Relaxed structures: Cu2HgSiSe4

In Cu2HgSiSe4, one Cu atom in 8 was replaced by Co, Pd or Pb. All runs used one cell of 32 atoms, in which the atoms and the lattice relaxed.

Co substituting for Cu in Cu2HgSiSe4 (Pmn21), 1 in 8, spin-polarized, relaxed in r2SCAN:
32
Lattice="0.0086 -6.8033 6.6166 0.02 6.7919 6.6048 -8.0191 -0.0125 6.5932" pbc="T T T"
Si -0.003 -2.195 3.338
Cu -1.998 1.181 3.311
Se -0.005 2.386 3.94
Se -1.799 -1.066 4.229
Hg -0.005 -4.38 6.615
Cu -6.021 -1.199 6.62
Cu -1.993 -1.2 6.635
Si -4.014 2.185 6.662
Se -4.011 -2.397 7.226
Se -2.177 -5.729 7.526
Se -5.84 1.067 7.495
Se -2.193 1.069 7.519
Se -0.012 4.809 7.645
Hg -3.906 -2.419 9.886
Cu -6.028 1.217 9.885
Cu -1.976 1.179 9.916
Hg -3.95 4.387 9.924
Se 0.018 2.373 10.546
Se -6.176 -1.079 10.702
Se -1.789 -1.066 10.842
Se -6.17 5.704 10.823
Se -4.01 -4.847 10.977
Se -4.004 1.925 10.973
Co -5.987 -1.193 13.105
Cu -2.036 -1.202 13.244
Hg -7.968 2.322 13.21
Si -3.988 2.156 13.268
Se -4.041 -2.376 13.876
Se -5.793 1.002 14.142
Se -7.962 -1.936 14.264
Cu -6.007 1.152 16.54
Si -7.984 -2.198 16.579

Co substituting for Cu in Cu2HgSiSe4 (Pmn21), 1 in 8, spin-polarized, relaxed in PBEsol:
32
Lattice="0.0086 -6.7464 6.562 0.0205 6.7358 6.5509 -7.9456 -0.0124 6.5386" pbc="T T T"
Si 0 -2.184 3.317
Cu -1.981 1.167 3.281
Se -0.005 2.335 3.911
Se -1.801 -1.046 4.2
Hg 0.007 -4.321 6.562
Cu -5.966 -1.189 6.567
Cu -1.966 -1.188 6.579
Si -3.981 2.181 6.604
Se -3.97 -2.349 7.171
Se -5.804 1.045 7.44
Se -2.131 -5.685 7.468
Se -2.156 1.053 7.46
Se -0.017 4.777 7.56
Hg -3.899 -2.389 9.813
Cu -5.975 1.192 9.805
Cu -1.953 1.158 9.829
Hg -3.912 4.334 9.848
Se 0.02 2.321 10.464
Se -6.108 -1.054 10.666
Se -6.093 5.664 10.743
Se -1.791 -1.051 10.757
Se -3.976 -4.811 10.858
Se -3.965 1.89 10.857
Co -5.924 -1.169 13.009
Cu -2.032 -1.183 13.137
Hg -7.882 2.305 13.106
Si -3.952 2.138 13.157
Se -4.035 -2.305 13.768
Se -5.755 0.945 14.028
Se -7.855 -1.885 14.104
Si -7.907 -2.186 16.436
Cu -5.952 1.131 16.396

Pd substituting for Cu in Cu2HgSiSe4 (Pmn21), 1 in 8, relaxed in r2SCAN:
32
Lattice="0.0068 -6.856 6.6386 -0.0261 6.8474 6.6297 -7.9997 0.0152 6.6458" pbc="T T T"
Cu -1.994 1.178 3.316
Se -0.017 2.399 3.974
Se -1.791 -1.071 4.228
Cu -5.993 -1.19 6.647
Cu -1.988 -1.192 6.639
Si -3.977 2.181 6.691
Se -3.982 -2.395 7.248
Se -5.822 1.084 7.526
Se -2.188 -5.764 7.554
Se -2.17 1.05 7.564
Se -0.059 4.87 7.664
Se -0.039 -2.007 7.76
Hg -3.992 -2.42 9.922
Cu -6.036 1.241 9.918
Si -7.981 -2.181 9.985
Cu -2.007 1.168 9.975
Hg -4.008 4.421 9.967
Si -0.036 -2.219 10.051
Se -0.03 2.421 10.589
Se -6.148 -1.037 10.738
Se -1.845 -1.077 10.902
Se -6.2 5.783 10.865
Se -3.981 -4.862 11.022
Se -4.024 1.968 11.027
Pd -6.01 -1.187 13.221
Hg -7.978 -4.402 13.274
Cu -2.084 -1.186 13.309
Si -4.037 2.207 13.327
Hg -7.996 2.417 13.282
Se -4.007 -2.458 13.941
Se -5.846 1.139 14.24
Cu -6.041 1.212 16.641

Pd substituting for Cu in Cu2HgSiSe4 (Pmn21), 1 in 8, relaxed in PBEsol:
32
Lattice="0.007 -6.8049 6.5832 -0.0189 6.7954 6.5734 -7.9429 0.0106 6.5856" pbc="T T T"
Cu -1.979 1.167 3.287
Se -0.015 2.347 3.946
Se -1.794 -1.053 4.199
Cu -5.947 -1.179 6.578
Cu -1.977 -1.177 6.58
Si -3.942 2.176 6.636
Se -3.956 -2.35 7.191
Se -2.16 -5.739 7.497
Se -2.131 1.032 7.505
Se -5.79 1.062 7.462
Se -0.046 4.849 7.577
Se -0.031 -1.986 7.658
Hg -3.964 -2.407 9.841
Cu -5.992 1.223 9.826
Si -7.922 -2.179 9.902
Cu -1.988 1.157 9.886
Hg -3.965 4.374 9.894
Si -0.032 -2.214 9.96
Se -0.027 2.368 10.51
Se -6.092 -1.022 10.664
Se -1.844 -1.06 10.81
Se -6.134 5.743 10.768
Se -3.954 -4.836 10.904
Se -3.994 1.931 10.909
Pd -5.955 -1.162 13.112
Hg -7.928 -4.38 13.171
Cu -2.058 -1.176 13.186
Si -4.004 2.192 13.216
Hg -7.934 2.408 13.173
Se -3.973 -2.406 13.834
Se -5.815 1.108 14.126
Cu -5.994 1.197 16.5

Pb substituting for Cu in Cu2HgSiSe4 (Pmn21), 1 in 8, relaxed in r2SCAN:
32
Lattice="0.0711 -6.9258 6.6462 0.0289 6.9363 6.6575 -8.1516 0.03 6.5915" pbc="T T T"
Si -0.043 -2.235 3.224
Cu -2.052 1.23 3.296
Se -0.029 2.45 3.932
Se -1.78 -1.049 4.161
Hg 0.062 -4.802 6.631
Cu -6.007 -1.191 6.615
Cu -1.887 -1.225 6.562
Hg -0.197 2.533 6.605
Si -3.953 2.09 6.699
Se -3.938 -2.345 7.156
Se -5.823 1.069 7.539
Se -3.647 4.197 7.499
Se -2.148 0.952 7.552
Se 0.04 5.025 7.587
Se -0.022 -2.186 7.74
Hg -3.911 -2.471 9.872
Cu -6.153 1.279 9.939
Si 0.047 -2.213 10.045
Cu -2.035 1.209 9.974
Hg -4.052 4.53 10.229
Se -6.296 -1.12 10.479
Se -0.057 2.486 10.564
Se -6.342 5.893 10.823
Se -1.785 -1.067 10.854
Se -4.008 -4.945 11.037
Se -4.097 1.932 11.053
Cu -1.952 -1.142 13.242
Pb -5.756 -0.97 13.33
Si -4.036 2.341 13.343
Se -2.3 1.081 14.208
Se -5.971 1.736 14.402
Cu -6.126 1.322 16.806

Pb substituting for Cu in Cu2HgSiSe4 (Pmn21), 1 in 8, relaxed in PBEsol:
32
Lattice="0.0945 -6.8577 6.5667 0.0603 6.9247 6.6366 -7.9898 0.0535 6.5071" pbc="T T T"
Si -0.079 -2.252 3.175
Cu -2.023 1.208 3.243
Se -0.038 2.424 3.889
Se -1.77 -1.021 4.14
Cu -1.747 -1.202 6.524
Hg -0.172 2.526 6.532
Hg 0.084 -4.508 6.592
Cu -5.881 -1.158 6.575
Si -3.888 2.1 6.643
Se -3.813 -2.28 7.072
Se -2.195 -5.795 7.439
Se -2.084 0.95 7.505
Se -5.784 1.087 7.451
Se -3.555 4.176 7.533
Se 0.042 4.991 7.511
Hg -3.824 -2.443 9.754
Cu -6.042 1.276 9.834
Si 0.103 -2.152 9.95
Cu -1.988 1.218 9.891
Hg -3.968 4.501 10.233
Se -6.164 -1.105 10.306
Se -0.049 2.459 10.534
Se -1.759 -1.025 10.752
Se -6.19 5.91 10.804
Se -3.915 -4.878 10.894
Se -4.021 1.902 10.968
Pb -5.306 -0.76 13.027
Cu -1.924 -1.088 13.128
Si -3.912 2.386 13.257
Se -7.79 -1.945 14.133
Se -5.848 1.776 14.324
Cu -5.976 1.353 16.688
